Triclinic ZrAuF6 from first principles

The starting structure is a calculated one from the Alexandria database (agm003764207).

Method
Structure relaxed by r2SCAN+D3(BJ) in our DFT code. Relaxed separately: the hybrid HSE06+D3(BJ) (our DFT code) and rVV10 (our DFT code).

Computing times, on virtual CPUs of a shared AMD EPYC server
Method | k-points | One run
r2SCAN+D3(BJ) (our DFT code) | 9×8×7 | 2.4 min on 1 CPU
rVV10 (our DFT code) | 9×8×7 | 1.7 min on 1 CPU
MS-B86bl (VASP) | 9×8×7 | not given
r2SCAN+rVV10+SOC (our DFT code) | 9×8×7 | 3 min on 4 CPUs
HSE06+D3(BJ) (our DFT code) | 7×7×6 | 2.4 min on 4 CPUs
One run is the wall time to compute the 8-atom cell from scratch, at fixed geometry with those k-points, plus any analysis of its bands, orbitals and charges, which differs between methods.

HSE06+D3(BJ) (our DFT code): In tests on layered crystals, this functional made a layer's own lattice about 1% too small, and put the layers about 3% too close. HSE06+D3(BJ) tends to make a metal's bands too wide and its moments too large, so a GGA is often nearer to measurement. The density of states is a broadened average over interpolated bands, and can be 20% or more from the value at the Fermi level itself. The k-mesh alone can make changes of about 3% in the density of states, so its trend here is hardly resolved.

Structure
The crystal is triclinic (P-1). Its primitive cell in extended XYZ format, in Å:
8
Lattice="4.9392 0.1296 -0.0464 2.4091 4.6453 0.0856 2.1494 -0.8139 5.2973" pbc="T T T"
F 1.499 0.534 1.407
F 7.999 3.427 3.929
F 3.07 0.4 3.833
F 6.427 3.561 1.503
F 3.865 2.015 1.535
F 5.633 1.946 3.802
Zr 2.279 1.916 2.691
Au 0 0 0

Properties
Property | r2SCAN+D3(BJ) | HSE06+D3(BJ) | rVV10
Formation energy (eV/atom) | −2.742 | −2.543 | −2.655
Volume per atom (Å³) | 15.10 | 15.58 | 15.50
Bulk modulus (GPa) | n/a | n/a | 27
Density of states at E_F (states/eV per atom) | 0.56 | 0.52 | 0.58
Shear modulus (GPa) | n/a | n/a | 9
Highest phonon at Γ (cm⁻¹) | 608 | 620 | 580

It has no band gap in r2SCAN+D3(BJ), and the states at the Fermi level are mainly Au d and F p. It has none in HSE06+D3(BJ) either.

Stability
At 0 K, r2SCAN+D3(BJ) finds a vibration that is very soft or unstable, though rVV10 finds no imaginary vibration at the zone centre.